Crystal record: Si3C2Ge (Cmc21)

The starting structure is that of SiC (P6_3mc), with 1/3 of the C replaced by Ge in one ordered arrangement.

We optimised the atoms and lattice with plane-wave PBEsol in GPAW, keeping the symmetry. For comparison we relaxed it with the machine-learned potential PET-MAD-S 1.6.

Computing times, on virtual CPUs of a shared server
Method | k-points | One run
PBEsol (GPAW) | 10×7×10 | 3.2 min on 8 CPUs
SCAN (VASP) | 10×7×10 | not given
PET-MAD-S 1.6 | n/a | under 1 s on 1 CPU
One run is the wall time to compute the 12-atom cell from scratch, at fixed geometry with those k-points, plus any analysis of its bands, orbitals and charges, which differs between methods.

A machine-learned potential finds that this structure, once disturbed, distorts and gains at least 44 meV per atom. The density of states is a broadened average over interpolated bands, and can be 20% or more from the value at the Fermi level itself. The formation energy's elemental references include diamond-cubic C. The k-mesh alone can make changes of about 3% in the density of states, so its trend here is hardly resolved.

data_Si3C2Ge
_symmetry_space_group_name_H-M 'Cmc21'
_symmetry_Int_Tables_number 36
_cell_length_a 3.034
_cell_length_b 20.403
_cell_length_c 5.069
_cell_angle_alpha 90
_cell_angle_beta 90
_cell_angle_gamma 90
loop_
_atom_site_label
_atom_site_fract_x
_atom_site_fract_y
_atom_site_fract_z
C1 0 0.0911 0.115
C2 0 0.4601 0.1157
Si1 0 0.0828 0.4866
Si2 0 0.4525 0.4871
Si3 0 0.1862 0.079
Ge1 0 0.1986 0.5917

At 0 K, PET-MAD-S 1.6 finds it unstable against strain. In PBEsol it is unstable against its elements.

Property | PBEsol | PET-MAD-S 1.6
Formation energy (eV/atom) | 0.106 | 0.123
Volume per atom (Å³) | 13.08 | 12.95
Density of states within 0.4 eV of E_F (states/eV per atom) | 0.21 | n/a

It has no band gap in PBEsol, and the states at the Fermi level are mainly Si p and Ge p. The tight-binding model GFN1-xTB disagrees on the volume per atom, giving 15.52 Å³.